Relaxed structures: Ta5W3

Films of Ta5W3 with (110) faces were cut to different thicknesses. Each has the bulk's composition, and bare surfaces. The in-plane lattice was held at the bulk's, and all atoms relaxed.

Ta5W3 (P4/mmm), relaxed in r2SCAN+SOC:
{"group": "P4/mmm", "cell": {"a": 3.242, "c": 13.02}, "sites": [["Ta", "1a", 0, 0, 0], ["Ta", "2g", 0, 0, 0.2442], ["Ta", "2h", 0.5, 0.5, 0.3787], ["W", "1b", 0, 0, 0.5], ["W", "2h", 0.5, 0.5, 0.1246]]}

The (110) surface of Ta5W3 (P4/mmm), 4.6 Å film, relaxed in r2SCAN:
16
Lattice="13.0163 0 0 0 4.5856 0 0 0 15.2779" pbc="T T F"
W 1.62 0 6.567
Ta 4.964 0 6.609
Ta 8.053 0 6.609
W 11.396 0 6.567
Ta 0 2.293 6.594
Ta 3.119 2.293 6.57
W 6.508 2.293 6.561
Ta 9.897 2.293 6.57
Ta 0 0 8.684
Ta 3.119 0 8.708
W 6.508 0 8.717
Ta 9.897 0 8.708
W 1.62 2.293 8.71
Ta 4.964 2.293 8.668
Ta 8.053 2.293 8.668
W 11.396 2.293 8.71

The (110) surface of Ta5W3 (P4/mmm), 4.6 Å film, relaxed in PBEsol:
16
Lattice="12.9485 0 0 0 4.5555 0 0 0 15.2779" pbc="T T F"
W 1.614 0 6.581
Ta 4.927 0 6.608
Ta 8.021 0 6.608
W 11.334 0 6.581
Ta 0 2.278 6.596
Ta 3.12 2.278 6.57
W 6.474 2.278 6.572
Ta 9.828 2.278 6.57
Ta 0 0 8.682
Ta 3.12 0 8.708
W 6.474 0 8.706
Ta 9.828 0 8.708
W 1.614 2.278 8.697
Ta 4.927 2.278 8.67
Ta 8.021 2.278 8.67
W 11.334 2.278 8.697

The (110) surface of Ta5W3 (P4/mmm), 4.6 Å film, relaxed in r2SCAN+SOC:
16
Lattice="13.0204 0 0 0 4.5853 0 0 0 15.2779" pbc="T T F"
W 1.621 0 6.569
Ta 4.962 0 6.608
Ta 8.059 0 6.608
W 11.4 0 6.569
Ta 0 2.293 6.591
Ta 3.124 2.293 6.567
W 6.51 2.293 6.561
Ta 9.897 2.293 6.567
Ta 0 0 8.687
Ta 3.124 0 8.711
W 6.51 0 8.716
Ta 9.897 0 8.711
W 1.621 2.293 8.709
Ta 4.962 2.293 8.67
Ta 8.059 2.293 8.67
W 11.4 2.293 8.709

The (110) surface of Ta5W3 (P4/mmm), 6.8 Å film, relaxed in r2SCAN:
24
Lattice="13.0163 0 0 0 4.5856 0 0 0 17.5557" pbc="T T F"
W 1.622 0 6.541
Ta 4.953 0 6.545
Ta 8.063 0 6.545
W 11.395 0 6.541
Ta 3.143 2.293 6.517
W 6.508 2.293 6.549
Ta 9.873 2.293 6.517
Ta 0 2.293 6.566
Ta 0 0 8.778
Ta 3.191 0 8.778
W 6.508 0 8.778
Ta 9.825 0 8.778
W 1.632 2.293 8.778
Ta 4.913 2.293 8.778
Ta 8.103 2.293 8.778
W 11.384 2.293 8.778
W 1.622 0 11.015
Ta 4.953 0 11.011
Ta 8.063 0 11.011
W 11.395 0 11.015
Ta 0 2.293 10.99
Ta 3.143 2.293 11.038
W 6.508 2.293 11.006
Ta 9.873 2.293 11.038

The (110) surface of Ta5W3 (P4/mmm), 6.8 Å film, relaxed in PBEsol:
24
Lattice="12.9485 0 0 0 4.5555 0 0 0 17.5557" pbc="T T F"
Ta 3.139 2.278 6.528
Ta 9.81 2.278 6.528
W 1.613 0 6.559
Ta 4.92 0 6.553
Ta 8.029 0 6.553
W 11.335 0 6.559
Ta 0 2.278 6.574
W 6.474 2.278 6.568
Ta 0 0 8.778
Ta 3.182 0 8.778
W 6.474 0 8.778
Ta 9.766 0 8.778
W 1.624 2.278 8.778
Ta 4.882 2.278 8.778
Ta 8.066 2.278 8.778
W 11.324 2.278 8.778
W 1.613 0 10.997
Ta 4.92 0 11.003
Ta 8.029 0 11.003
W 11.335 0 10.997
Ta 0 2.278 10.982
Ta 3.139 2.278 11.027
W 6.474 2.278 10.988
Ta 9.81 2.278 11.027

The (110) surface of Ta5W3 (P4/mmm), 6.8 Å film, relaxed in r2SCAN+SOC:
24
Lattice="13.0204 0 0 0 4.5853 0 0 0 17.5557" pbc="T T F"
W 1.621 0 6.543
Ta 4.954 0 6.546
Ta 8.067 0 6.546
W 11.4 0 6.543
Ta 3.145 2.293 6.52
Ta 9.875 2.293 6.52
Ta 0 2.293 6.564
W 6.51 2.293 6.55
Ta 0 0 8.778
Ta 3.192 0 8.778
W 6.51 0 8.778
Ta 9.829 0 8.778
W 1.631 2.293 8.778
Ta 4.915 2.293 8.778
Ta 8.106 2.293 8.778
W 11.389 2.293 8.778
W 1.621 0 11.013
Ta 4.954 0 11.01
Ta 8.067 0 11.01
W 11.4 0 11.013
Ta 0 2.293 10.992
Ta 3.145 2.293 11.036
W 6.51 2.293 11.006
Ta 9.875 2.293 11.036

The (110) surface of Ta5W3 (P4/mmm), 9.1 Å film, relaxed in r2SCAN:
32
Lattice="13.0163 0 0 0 4.5856 0 0 0 19.8336" pbc="T T F"
W 1.612 0 6.544
W 11.404 0 6.544
Ta 3.136 2.293 6.54
W 6.508 2.293 6.546
Ta 9.88 2.293 6.54
Ta 4.958 0 6.561
Ta 8.059 0 6.561
Ta 0 2.293 6.571
Ta 0 0 8.767
Ta 3.189 0 8.765
W 6.508 0 8.776
Ta 9.827 0 8.765
W 1.627 2.293 8.774
Ta 4.914 2.293 8.759
Ta 8.102 2.293 8.759
W 11.39 2.293 8.774
W 1.627 0 11.06
Ta 4.914 0 11.074
Ta 8.102 0 11.074
W 11.39 0 11.06
Ta 0 2.293 11.066
Ta 3.189 2.293 11.069
W 6.508 2.293 11.057
Ta 9.827 2.293 11.069
Ta 0 0 13.263
Ta 3.136 0 13.293
W 6.508 0 13.288
Ta 9.88 0 13.293
W 1.612 2.293 13.29
Ta 4.958 2.293 13.272
Ta 8.059 2.293 13.272
W 11.404 2.293 13.29

The (110) surface of Ta5W3 (P4/mmm), 9.1 Å film, relaxed in PBEsol:
32
Lattice="12.9485 0 0 0 4.5555 0 0 0 19.8336" pbc="T T F"
W 1.602 0 6.57
Ta 4.922 0 6.573
Ta 8.026 0 6.573
W 11.346 0 6.57
Ta 0 2.278 6.583
Ta 3.134 2.278 6.554
W 6.474 2.278 6.573
Ta 9.815 2.278 6.554
Ta 0 0 8.775
Ta 3.18 0 8.771
W 6.474 0 8.782
Ta 9.769 0 8.771
W 1.618 2.278 8.78
Ta 4.884 2.278 8.766
Ta 8.065 2.278 8.766
W 11.331 2.278 8.78
W 1.618 0 11.054
Ta 4.884 0 11.068
Ta 8.065 0 11.068
W 11.331 0 11.054
Ta 0 2.278 11.058
Ta 3.18 2.278 11.063
W 6.474 2.278 11.051
Ta 9.769 2.278 11.063
Ta 0 0 13.251
Ta 3.134 0 13.28
W 6.474 0 13.261
Ta 9.815 0 13.28
W 1.602 2.278 13.264
Ta 4.922 2.278 13.261
Ta 8.026 2.278 13.261
W 11.346 2.278 13.264

The (110) surface of Ta5W3 (P4/mmm), 9.1 Å film, relaxed in r2SCAN+SOC:
32
Lattice="13.0204 0 0 0 4.5853 0 0 0 19.8336" pbc="T T F"
W 1.612 0 6.547
W 11.408 0 6.547
Ta 3.139 2.293 6.54
W 6.51 2.293 6.546
Ta 9.881 2.293 6.54
Ta 4.96 0 6.559
Ta 8.06 0 6.559
Ta 0 2.293 6.571
Ta 0 0 8.769
Ta 3.191 0 8.764
W 6.51 0 8.776
Ta 9.83 0 8.764
W 1.627 2.293 8.775
Ta 4.916 2.293 8.759
Ta 8.104 2.293 8.759
W 11.393 2.293 8.775
W 1.627 0 11.059
Ta 4.916 0 11.074
Ta 8.104 0 11.074
W 11.393 0 11.059
Ta 0 2.293 11.065
Ta 3.191 2.293 11.069
W 6.51 2.293 11.057
Ta 9.83 2.293 11.069
Ta 0 0 13.263
Ta 3.139 0 13.294
W 6.51 0 13.288
Ta 9.881 0 13.294
W 1.612 2.293 13.287
Ta 4.96 2.293 13.275
Ta 8.06 2.293 13.275
W 11.408 2.293 13.287

The (110) surface of Ta5W3 (P4/mmm), 11.4 Å film, relaxed in r2SCAN:
40
Lattice="13.0163 0 0 0 4.5856 0 0 0 22.1115" pbc="T T F"
W 1.616 0 6.533
Ta 4.96 0 6.549
Ta 8.057 0 6.549
W 11.4 0 6.533
Ta 3.13 2.293 6.528
W 6.508 2.293 6.531
Ta 9.886 2.293 6.528
Ta 0 2.293 6.567
Ta 0 0 8.774
Ta 3.186 0 8.762
W 6.508 0 8.755
Ta 9.83 0 8.762
W 1.624 2.293 8.763
Ta 4.921 2.293 8.756
Ta 8.095 2.293 8.756
W 11.392 2.293 8.763
W 1.63 0 11.056
Ta 4.929 0 11.056
Ta 8.087 0 11.056
W 11.386 0 11.056
Ta 0 2.293 11.056
Ta 3.181 2.293 11.056
W 6.508 2.293 11.056
Ta 9.835 2.293 11.056
Ta 0 0 13.338
Ta 3.186 0 13.349
Ta 9.83 0 13.349
W 1.624 2.293 13.348
W 11.392 2.293 13.348
W 6.508 0 13.356
Ta 4.921 2.293 13.355
Ta 8.095 2.293 13.355
Ta 0 2.293 15.545
W 1.616 0 15.578
Ta 4.96 0 15.563
Ta 8.057 0 15.563
W 11.4 0 15.578
Ta 3.13 2.293 15.583
W 6.508 2.293 15.581
Ta 9.886 2.293 15.583

The (110) surface of Ta5W3 (P4/mmm), 11.4 Å film, relaxed in PBEsol:
40
Lattice="12.9485 0 0 0 4.5555 0 0 0 22.1115" pbc="T T F"
Ta 3.129 2.278 6.548
Ta 9.82 2.278 6.548
W 1.608 0 6.566
Ta 4.924 0 6.568
Ta 8.024 0 6.568
W 11.341 0 6.566
Ta 0 2.278 6.584
W 6.474 2.278 6.563
Ta 0 0 8.784
Ta 3.178 0 8.773
W 6.474 0 8.77
Ta 9.771 0 8.773
W 1.616 2.278 8.775
Ta 4.89 2.278 8.768
Ta 8.058 2.278 8.768
W 11.333 2.278 8.775
W 1.623 0 11.056
Ta 4.898 0 11.056
Ta 8.05 0 11.056
W 11.326 0 11.056
Ta 0 2.278 11.056
Ta 3.171 2.278 11.056
W 6.474 2.278 11.056
Ta 9.778 2.278 11.056
Ta 0 0 13.327
Ta 3.178 0 13.339
W 6.474 0 13.342
Ta 9.771 0 13.339
W 1.616 2.278 13.337
Ta 4.89 2.278 13.343
Ta 8.058 2.278 13.343
W 11.333 2.278 13.337
W 1.608 0 15.545
Ta 4.924 0 15.544
Ta 8.024 0 15.544
W 11.341 0 15.545
Ta 0 2.278 15.527
W 6.474 2.278 15.548
Ta 3.129 2.278 15.564
Ta 9.82 2.278 15.564

The (110) surface of Ta5W3 (P4/mmm), 11.4 Å film, relaxed in r2SCAN+SOC:
40
Lattice="13.0204 0 0 0 4.5853 0 0 0 22.1115" pbc="T T F"
W 1.617 0 6.537
Ta 4.96 0 6.546
Ta 8.06 0 6.546
W 11.403 0 6.537
Ta 3.133 2.293 6.53
W 6.51 2.293 6.534
Ta 9.887 2.293 6.53
Ta 0 2.293 6.569
Ta 0 0 8.774
Ta 3.188 0 8.762
W 6.51 0 8.757
Ta 9.833 0 8.762
W 1.625 2.293 8.766
Ta 4.923 2.293 8.756
Ta 8.097 2.293 8.756
W 11.396 2.293 8.766
W 1.629 0 11.056
Ta 4.93 0 11.056
Ta 8.09 0 11.056
W 11.391 0 11.056
Ta 0 2.293 11.056
Ta 3.184 2.293 11.056
W 6.51 2.293 11.056
Ta 9.836 2.293 11.056
Ta 0 0 13.337
Ta 3.188 0 13.349
Ta 9.833 0 13.349
W 1.625 2.293 13.346
W 11.396 2.293 13.346
W 6.51 0 13.355
Ta 4.923 2.293 13.356
Ta 8.097 2.293 13.356
Ta 0 2.293 15.542
W 1.617 0 15.575
Ta 4.96 0 15.565
Ta 8.06 0 15.565
W 11.403 0 15.575
Ta 3.133 2.293 15.582
W 6.51 2.293 15.578
Ta 9.887 2.293 15.582
